Relaxed structures: Ta3Mo

One point defect at a time was put into Ta3Mo: Ta-on-Mo antisite; Ta vacancy (next to 8 Ta). The perfect cell has 32 atoms. Its lattice was held, and the atoms relaxed.

Ta3Mo (Fm-3m), relaxed in OFR2 (VASP):
{"group": "Fm-3m", "cell": {"a": 6.489}, "sites": [["Mo", "4b", 0, 0, 0.5], ["Ta", "4a", 0, 0, 0], ["Ta", "8c", 0.25, 0.25, 0.25]]}

A neutral Ta-on-Mo antisite in Ta3Mo (Fm-3m), 32-atom cell, relaxed in r2SCAN (VASP):
{"group": "Fm-3m", "cell": {"a": 13.051}, "sites": [["Mo", "4a", 0, 0, 0], ["Mo", "24d", 0, 0.25, 0.25], ["Ta", "4b", 0, 0, 0.5], ["Ta", "8c", 0.25, 0.25, 0.25], ["Ta", "24e", 0, 0, 0.2527], ["Ta", "32f", 0.1244, 0.1244, 0.1244], ["Ta", "32f", 0.1268, 0.1268, 0.3732]]}

A neutral Ta-on-Mo antisite in Ta3Mo (Fm-3m), 32-atom cell, relaxed in PBEsol (VASP):
{"group": "Fm-3m", "cell": {"a": 12.949}, "sites": [["Mo", "4a", 0, 0, 0], ["Mo", "24d", 0, 0.25, 0.25], ["Ta", "4b", 0, 0, 0.5], ["Ta", "8c", 0.25, 0.25, 0.25], ["Ta", "24e", 0, 0, 0.252], ["Ta", "32f", 0.1245, 0.1245, 0.1245], ["Ta", "32f", 0.1266, 0.1266, 0.3734]]}

A neutral Ta-on-Mo antisite in Ta3Mo (Fm-3m), 32-atom cell, relaxed in OFR2 (VASP):
{"group": "Fm-3m", "cell": {"a": 12.978}, "sites": [["Mo", "4a", 0, 0, 0], ["Mo", "24d", 0, 0.25, 0.25], ["Ta", "4b", 0, 0, 0.5], ["Ta", "8c", 0.25, 0.25, 0.25], ["Ta", "24e", 0, 0, 0.2523], ["Ta", "32f", 0.1245, 0.1245, 0.1245], ["Ta", "32f", 0.1267, 0.1267, 0.3733]]}

A neutral Ta vacancy (next to 8 Ta) in Ta3Mo (Fm-3m), 32-atom cell, relaxed in r2SCAN (VASP):
{"group": "Fm-3m", "cell": {"a": 13.051}, "sites": [["Mo", "8c", 0.25, 0.25, 0.25], ["Mo", "24e", 0, 0, 0.2527], ["Ta", "4b", 0, 0, 0.5], ["Ta", "24d", 0, 0.25, 0.25], ["Ta", "32f", 0.1207, 0.1207, 0.1207], ["Ta", "32f", 0.1268, 0.1268, 0.3732]]}

A neutral Ta vacancy (next to 8 Ta) in Ta3Mo (Fm-3m), 32-atom cell, relaxed in PBEsol (VASP):
{"group": "Fm-3m", "cell": {"a": 12.949}, "sites": [["Mo", "8c", 0.25, 0.25, 0.25], ["Mo", "24e", 0, 0, 0.2522], ["Ta", "4b", 0, 0, 0.5], ["Ta", "24d", 0, 0.25, 0.25], ["Ta", "32f", 0.1209, 0.1209, 0.1209], ["Ta", "32f", 0.1267, 0.1267, 0.3733]]}

A neutral Ta vacancy (next to 8 Ta) in Ta3Mo (Fm-3m), 32-atom cell, relaxed in OFR2 (VASP):
{"group": "Fm-3m", "cell": {"a": 12.978}, "sites": [["Mo", "8c", 0.25, 0.25, 0.25], ["Mo", "24e", 0, 0, 0.2521], ["Ta", "4b", 0, 0, 0.5], ["Ta", "24d", 0, 0.25, 0.25], ["Ta", "32f", 0.1209, 0.1209, 0.1209], ["Ta", "32f", 0.1267, 0.1267, 0.3733]]}
